Relaxed structures: AgCuF6

Shear strain was applied to AgCuF6 between [11-20] and [1-100]. The strain is the decrease of the right angle between them, in hundredths of a radian. Only the atoms relaxed in the strained cells.

AgCuF6 (P312), spin-polarized, relaxed in HISS (our DFT code):
{"group": "P312", "cell": {"a": 4.852, "c": 4.603}, "sites": [["Ag", "1a", 0, 0, 0], ["Cu", "1d", "1/3", "2/3", 0.5], ["F", "6l", 0.0239, 0.3505, 0.2627]]}

AgCuF6 (P312), spin-polarized, relaxed in LDA+U (SIESTA) (doubtful: a missing or small moment may come from starting with too little spin, or none):
{"group": "P312", "cell": {"a": 4.742, "c": 4.654}, "sites": [["Ag", "1a", 0, 0, 0], ["Cu", "1d", "1/3", "2/3", 0.5], ["F", "6l", 0.0114, 0.3473, 0.2615]]}

AgCuF6 (P312), +1.2% shear strain between [11-20] and [1-100], spin-polarized, relaxed in HSE06 (our DFT code) (doubtful: two programs disagree under PBEsol):
8
Lattice="2.4689 4.2469 0 2.4181 -4.2176 0 0 0 -4.6309" pbc="T T T"
F 1.681 -2.731 -3.411
F 3.969 -1.364 -3.416
F 1.654 -0.082 -3.415
Cu 2.439 -1.396 -2.315
F 3.176 -2.736 -1.214
F 0.906 -1.385 -1.219
F 3.224 -0.079 -1.217
Ag 4.882 0.029 0

AgCuF6 (P312), +1.2% shear strain between [11-20] and [1-100], spin-polarized, relaxed in PBEsol (our DFT code) (doubtful: two programs disagree under PBEsol):
8
Lattice="2.4632 4.2372 0 2.4126 -4.208 0 0 0 -4.6664" pbc="T T T"
F 1.685 -2.731 -3.441
F 3.961 -1.35 -3.444
F 1.642 -0.086 -3.442
Cu 2.433 -1.393 -2.333
F 3.16 -2.736 -1.222
F 0.903 -1.372 -1.226
F 3.226 -0.083 -1.224
Ag 4.871 0.029 0

AgCuF6 (P312), +1.2% shear strain between [11-20] and [1-100], spin-polarized, relaxed in r2SCAN (our DFT code) (doubtful: two programs disagree under PBEsol):
8
Lattice="2.4508 4.2158 0 2.4004 -4.1867 0 0 0 -4.6507" pbc="T T T"
F 1.65 -2.708 -3.423
F 3.947 -1.372 -3.427
F 1.655 -0.066 -3.426
Cu 2.421 -1.386 -2.325
F 3.172 -2.713 -1.223
F 0.892 -1.393 -1.227
F 3.188 -0.064 -1.226
Ag 4.847 0.029 0

AgCuF6 (P312), +1.2% shear strain between [11-20] and [1-100], spin-polarized, relaxed in r2SCAN+D4 (our DFT code):
8
Lattice="2.4402 4.1976 0 2.39 -4.1686 0 0 0 -4.6447" pbc="T T T"
F 1.635 -2.696 -3.418
F 3.933 -1.373 -3.422
F 1.651 -0.058 -3.422
Cu 2.411 -1.38 -2.322
F 3.166 -2.701 -1.222
F 0.885 -1.394 -1.227
F 3.171 -0.056 -1.224
Ag 4.826 0.028 0

AgCuF6 (P312), +1.2% shear strain between [11-20] and [1-100], spin-polarized, relaxed in LDA+U (SIESTA) (doubtful: a missing or small moment may come from starting with too little spin, or none):
8
Lattice="2.3958 4.1213 0 2.3466 -4.0928 0 0 0 -4.6546" pbc="T T T"
F 1.587 -2.663 -3.437
F 3.886 -1.353 -3.439
F 1.617 -0.034 -3.436
Cu 2.367 -1.355 -2.327
F 3.125 -2.669 -1.217
F 0.844 -1.377 -1.218
F 3.12 -0.032 -1.216
Ag 4.739 0.028 0

AgCuF6 (P312), +2.4% shear strain between [11-20] and [1-100], spin-polarized, relaxed in HSE06 (our DFT code) (doubtful: two programs disagree under PBEsol):
8
Lattice="2.4943 4.2616 0 2.3927 -4.2029 0 0 0 -4.6309" pbc="T T T"
F 1.666 -2.713 -3.409
F 3.963 -1.34 -3.418
F 1.651 -0.07 -3.415
Cu 2.435 -1.382 -2.315
F 3.16 -2.723 -1.212
F 0.9 -1.38 -1.221
F 3.22 -0.063 -1.219
Ag 4.878 0.059 0

AgCuF6 (P312), +2.4% shear strain between [11-20] and [1-100], spin-polarized, relaxed in PBEsol (our DFT code) (doubtful: two programs disagree under PBEsol):
8
Lattice="2.4886 4.2518 0 2.3872 -4.1933 0 0 0 -4.6664" pbc="T T T"
F 1.67 -2.713 -3.439
F 3.955 -1.325 -3.445
F 1.638 -0.073 -3.442
Cu 2.429 -1.378 -2.333
F 3.144 -2.724 -1.221
F 0.896 -1.368 -1.227
F 3.223 -0.067 -1.224
Ag 4.867 0.059 0

AgCuF6 (P312), +2.4% shear strain between [11-20] and [1-100], spin-polarized, relaxed in r2SCAN (our DFT code) (doubtful: two programs disagree under PBEsol):
8
Lattice="2.476 4.2303 0 2.3752 -4.1721 0 0 0 -4.6507" pbc="T T T"
F 1.636 -2.689 -3.42
F 3.941 -1.347 -3.429
F 1.651 -0.053 -3.426
Cu 2.417 -1.371 -2.325
F 3.156 -2.702 -1.221
F 0.886 -1.388 -1.23
F 3.184 -0.049 -1.227
Ag 4.842 0.058 0

AgCuF6 (P312), +2.4% shear strain between [11-20] and [1-100], spin-polarized, relaxed in r2SCAN+D4 (our DFT code):
8
Lattice="2.4653 4.2121 0 2.3649 -4.1541 0 0 0 -4.6447" pbc="T T T"
F 1.62 -2.679 -3.416
F 3.928 -1.348 -3.424
F 1.648 -0.045 -3.421
Cu 2.406 -1.366 -2.322
F 3.151 -2.689 -1.22
F 0.878 -1.389 -1.228
F 3.167 -0.041 -1.225
Ag 4.821 0.058 0

AgCuF6 (P312), +2.4% shear strain between [11-20] and [1-100], spin-polarized, relaxed in LDA+U (SIESTA) (doubtful: a missing or small moment may come from starting with too little spin, or none):
8
Lattice="2.4205 4.1355 0 2.3219 -4.0786 0 0 0 -4.6546" pbc="T T T"
F 1.571 -2.648 -3.438
F 3.879 -1.328 -3.439
F 1.614 -0.021 -3.436
Cu 2.362 -1.341 -2.327
F 3.108 -2.657 -1.218
F 0.837 -1.373 -1.219
F 3.117 -0.017 -1.214
Ag 4.736 0.057 0

AgCuF6 (P312), +3.6% shear strain between [11-20] and [1-100], spin-polarized, relaxed in HSE06 (our DFT code) (doubtful: two programs disagree under PBEsol):
8
Lattice="2.5197 4.2762 0 2.3673 -4.1883 0 0 0 -4.6309" pbc="T T T"
F 1.651 -2.696 -3.406
F 3.957 -1.315 -3.419
F 1.646 -0.057 -3.415
Cu 2.43 -1.367 -2.315
F 3.145 -2.711 -1.209
F 0.895 -1.375 -1.223
F 3.216 -0.047 -1.219
Ag 4.874 0.088 0

AgCuF6 (P312), +3.6% shear strain between [11-20] and [1-100], spin-polarized, relaxed in PBEsol (our DFT code) (doubtful: two programs disagree under PBEsol):
8
Lattice="2.5139 4.2665 0 2.3619 -4.1787 0 0 0 -4.6664" pbc="T T T"
F 1.654 -2.696 -3.438
F 3.949 -1.3 -3.447
F 1.635 -0.06 -3.443
Cu 2.424 -1.364 -2.333
F 3.129 -2.712 -1.219
F 0.89 -1.364 -1.229
F 3.219 -0.051 -1.224
Ag 4.863 0.088 0

AgCuF6 (P312), +3.6% shear strain between [11-20] and [1-100], spin-polarized, relaxed in r2SCAN (our DFT code) (doubtful: two programs disagree under PBEsol):
8
Lattice="2.5012 4.2449 0 2.35 -4.1576 0 0 0 -4.6507" pbc="T T T"
F 1.621 -2.672 -3.418
F 3.935 -1.322 -3.431
F 1.646 -0.039 -3.427
Cu 2.412 -1.357 -2.325
F 3.141 -2.69 -1.218
F 0.88 -1.384 -1.232
F 3.18 -0.034 -1.227
Ag 4.837 0.088 0

AgCuF6 (P312), +3.6% shear strain between [11-20] and [1-100], spin-polarized, relaxed in r2SCAN+D4 (our DFT code):
8
Lattice="2.4904 4.2266 0 2.3398 -4.1396 0 0 0 -4.6447" pbc="T T T"
F 1.605 -2.661 -3.414
F 3.922 -1.323 -3.427
F 1.644 -0.032 -3.422
Cu 2.402 -1.351 -2.322
F 3.136 -2.679 -1.216
F 0.872 -1.386 -1.23
F 3.163 -0.026 -1.225
Ag 4.816 0.087 0

AgCuF6 (P312), +3.6% shear strain between [11-20] and [1-100], spin-polarized, relaxed in HISS (our DFT code):
8
Lattice="2.5014 4.2453 0 2.3502 -4.1579 0 0 0 -4.6036" pbc="T T T"
F 1.647 -2.676 -3.387
F 3.926 -1.298 -3.399
F 1.63 -0.062 -3.396
Cu 2.413 -1.357 -2.302
F 3.115 -2.694 -1.202
F 0.891 -1.358 -1.216
F 3.197 -0.053 -1.211
Ag 4.838 0.087 0

AgCuF6 (P312), +3.6% shear strain between [11-20] and [1-100], spin-polarized, relaxed in LDA+U (SIESTA) (doubtful: a missing or small moment may come from starting with too little spin, or none):
8
Lattice="2.4451 4.1497 0 2.2973 -4.0643 0 0 0 -4.6546" pbc="T T T"
F 1.555 -2.632 -3.439
F 3.873 -1.302 -3.439
F 1.611 -0.008 -3.435
Cu 2.358 -1.326 -2.327
F 3.093 -2.644 -1.218
F 0.831 -1.37 -1.221
F 3.114 -0.001 -1.213
Ag 4.733 0.085 0
